Relaxed structures: SiGe

Shear strain was applied to SiGe between [110] and [001]. The strain is the decrease of the right angle between them, in hundredths of a radian. Only the atoms relaxed in the strained cells.

SiGe (F-43m), +1.12% shear strain between [110] and [001], relaxed in PBEsol (VASP):
{"group": "Cm", "cell": {"a": 6.748, "b": 3.916, "c": 3.917, "beta": 124.84}, "sites": [["Ge", "2a", 0.25, 0.5, 0.251], ["Si", "2a", 0, 0, 0.999]]}

SiGe (F-43m), +2.25% shear strain between [110] and [001], relaxed in PBEsol (VASP):
{"group": "Cm", "cell": {"a": 6.712, "b": 3.916, "c": 3.917, "beta": 124.4}, "sites": [["Ge", "2a", 0.25, 0.5, 0.252], ["Si", "2a", 0, 0, 0.998]]}

SiGe (F-43m), +3.38% shear strain between [110] and [001], relaxed in PBEsol (VASP):
{"group": "Cm", "cell": {"a": 6.676, "b": 3.916, "c": 3.917, "beta": 123.97}, "sites": [["Ge", "2a", 0.2499, 0.5, 0.253], ["Si", "2a", 0.0001, 0, 0.997]]}
